Relaxed structures: WMo2S6

Sheets with different numbers of layers were taken from layered WMo2S6, stacked as in the bulk. Each sheet stands free in vacuum, and its atoms and in-plane lattice relaxed.

WMo2S6 (Cm), relaxed in PBE+D3(BJ) (GPAW):
{"group": "Cm", "cell": {"a": 15.063, "b": 3.154, "c": 7.019, "beta": 111.55}, "sites": [["Mo", "2a", 0.0003, 0, 0.0012], ["Mo", "2a", 0.1664, 0.5, 0.3336], ["S", "2a", 0.1136, 0.5, 0.9669], ["S", "2a", 0.1639, 0, 0.5897], ["S", "2a", 0.28, 0, 0.2994], ["S", "2a", 0.3307, 0.5, 0.9232], ["S", "2a", 0.4467, 0.5, 0.6329], ["S", "2a", 0.4976, 0, 0.2566], ["W", "2a", 0.3327, 0, 0.6663]]}

A sheet of WMo2S6 (Cm), 1 layer, relaxed in PBE+D3(BJ) (GPAW):
9
Lattice="3.1547 0 0 -1.5773 8.1968 0 0 0 16.1338" pbc="T T F"
S 1.577 0.914 6.498
S 0 3.641 6.494
S 1.577 6.374 6.495
Mo 0 0.007 8.067
Mo 1.577 2.731 8.067
W 0 5.458 8.067
S 1.577 0.914 9.636
S 0 3.641 9.639
S 1.577 6.374 9.638

A sheet of WMo2S6 (Cm), 2 layers, relaxed in PBE+D3(BJ) (GPAW):
18
Lattice="3.1541 0 0 -1.577 8.1952 0 0 0 22.1349" pbc="T T F"
S 1.577 0.915 6.48
S 0 3.64 6.477
S 1.577 6.373 6.478
Mo 0 0.008 8.049
Mo 1.577 2.731 8.05
W 0 5.457 8.05
S 1.577 0.914 9.615
S 0 3.641 9.618
S 1.577 6.374 9.617
S 0 1.821 12.517
S 1.577 4.557 12.519
S 0 7.284 12.516
W 1.577 0.905 14.086
Mo 0 3.65 14.086
Mo 1.577 6.374 14.086
S 0 1.821 15.657
S 1.577 4.557 15.654
S 0 7.283 15.658
